Relaxed structures: Sc2BiS

In Sc2BiS, one Bi atom in 7 was replaced by As or W. All runs used one cell of 28 atoms, in which the atoms and the lattice relaxed.

Sc2BiS (R-3m), relaxed in r2SCAN+rVV10+SOC:
{"group": "R-3m", "cell": {"a": 3.878, "c": 19.906}, "sites": [["Bi", "3a", 0, 0, 0], ["S", "3b", 0, 0, 0.5], ["Sc", "6c", 0, 0, 0.2365]]}

As substituting for Bi in Sc2BiS (R-3m), 1 in 7, relaxed in r2SCAN:
{"group": "R-3", "cell": {"a": 10.32, "c": 19.683}, "sites": [["As", "3a", 0, 0, 0], ["Bi", "18f", 0.0467, 0.8115, 0.6668], ["S", "3b", 0, 0, 0.5], ["S", "18f", 0.0443, 0.8059, 0.1667], ["Sc", "6c", 0, 0, 0.2341], ["Sc", "18f", 0.045, 0.8215, 0.9102], ["Sc", "18f", 0.048, 0.8085, 0.4303]]}

As substituting for Bi in Sc2BiS (R-3m), 1 in 7, relaxed in PBEsol:
{"group": "R-3", "cell": {"a": 10.123, "c": 19.658}, "sites": [["As", "3a", 0, 0, 0], ["Bi", "18f", 0.046, 0.2338, 0.6669], ["S", "3b", 0, 0, 0.5], ["S", "18f", 0.0435, 0.2382, 0.1668], ["Sc", "6c", 0, 0, 0.2322], ["Sc", "18f", 0.0445, 0.2246, 0.9083], ["Sc", "18f", 0.0482, 0.2398, 0.4324]]}

As substituting for Bi in Sc2BiS (R-3m), 1 in 7, relaxed in r2SCAN+rVV10+SOC:
{"group": "R-3", "cell": {"a": 10.26, "c": 19.602}, "sites": [["As", "3a", 0, 0, 0], ["Bi", "18f", 0.0468, 0.8115, 0.6669], ["S", "3b", 0, 0, 0.5], ["S", "18f", 0.044, 0.8054, 0.1669], ["Sc", "6c", 0, 0, 0.2342], ["Sc", "18f", 0.0448, 0.8211, 0.9097], ["Sc", "18f", 0.0482, 0.8089, 0.4305]]}

As substituting for Bi in Sc2BiS (R-3m), 1 in 7, relaxed in HSE06:
{"group": "R-3", "cell": {"a": 10.293, "c": 19.579}, "sites": [["As", "3a", 0, 0, 0], ["Bi", "18f", 0.047, 0.8119, 0.6668], ["S", "3b", 0, 0, 0.5], ["S", "18f", 0.044, 0.8053, 0.1668], ["Sc", "6c", 0, 0, 0.2339], ["Sc", "18f", 0.045, 0.8219, 0.9103], ["Sc", "18f", 0.0482, 0.8085, 0.4302]]}

As substituting for Bi in Sc2BiS (R-3m), 1 in 7, relaxed in HISS:
{"group": "R-3", "cell": {"a": 10.312, "c": 19.483}, "sites": [["As", "3a", 0, 0, 0], ["Bi", "18f", 0.0476, 0.8119, 0.6668], ["S", "3b", 0, 0, 0.5], ["S", "18f", 0.0443, 0.8052, 0.1668], ["Sc", "6c", 0, 0, 0.2346], ["Sc", "18f", 0.0448, 0.8228, 0.9109], ["Sc", "18f", 0.0485, 0.8087, 0.4292]]}

W substituting for Bi in Sc2BiS (R-3m), 1 in 7, relaxed in r2SCAN (doubtful):
{"group": "R-3", "cell": {"a": 9.915, "c": 21.071}, "sites": [["Bi", "18f", 0.0627, 0.2601, 0.6671], ["S", "3b", 0, 0, 0.5], ["S", "18f", 0.0444, 0.2425, 0.1721], ["Sc", "6c", 0, 0, 0.24], ["Sc", "18f", 0.0415, 0.2153, 0.8986], ["Sc", "18f", 0.0494, 0.233, 0.4319], ["W", "3a", 0, 0, 0]]}

W substituting for Bi in Sc2BiS (R-3m), 1 in 7, relaxed in PBEsol:
{"group": "R-3", "cell": {"a": 9.604, "c": 21.589}, "sites": [["Bi", "18f", 0.0641, 0.2668, 0.6664], ["S", "3b", 0, 0, 0.5], ["S", "18f", 0.0452, 0.2409, 0.1727], ["Sc", "6c", 0, 0, 0.2378], ["Sc", "18f", 0.0431, 0.2172, 0.8964], ["Sc", "18f", 0.0437, 0.2332, 0.4352], ["W", "3a", 0, 0, 0]]}

W substituting for Bi in Sc2BiS (R-3m), 1 in 7, relaxed in r2SCAN+rVV10+SOC:
{"group": "R-3", "cell": {"a": 9.896, "c": 20.897}, "sites": [["Bi", "18f", 0.061, 0.2574, 0.6671], ["S", "3b", 0, 0, 0.5], ["S", "18f", 0.0444, 0.2426, 0.1718], ["Sc", "6c", 0, 0, 0.2395], ["Sc", "18f", 0.0417, 0.2159, 0.8992], ["Sc", "18f", 0.0493, 0.2335, 0.4316], ["W", "3a", 0, 0, 0]]}

W substituting for Bi in Sc2BiS (R-3m), 1 in 7, relaxed in HSE06:
{"group": "R-3", "cell": {"a": 9.779, "c": 21.398}, "sites": [["Bi", "18f", 0.0657, 0.7981, 0.6669], ["S", "3b", 0, 0, 0.5], ["S", "18f", 0.045, 0.8037, 0.1733], ["Sc", "6c", 0, 0, 0.2411], ["Sc", "18f", 0.042, 0.8271, 0.8968], ["Sc", "18f", 0.0457, 0.8149, 0.4335], ["W", "3a", 0, 0, 0]]}

W substituting for Bi in Sc2BiS (R-3m), 1 in 7, relaxed in HISS:
{"group": "R-3", "cell": {"a": 9.869, "c": 21.023}, "sites": [["Bi", "18f", 0.0658, 0.2657, 0.6674], ["S", "3b", 0, 0, 0.5], ["S", "18f", 0.0444, 0.2412, 0.1732], ["Sc", "6c", 0, 0, 0.2443], ["Sc", "18f", 0.0405, 0.2149, 0.8973], ["Sc", "18f", 0.0495, 0.2294, 0.4315], ["W", "3a", 0, 0, 0]]}
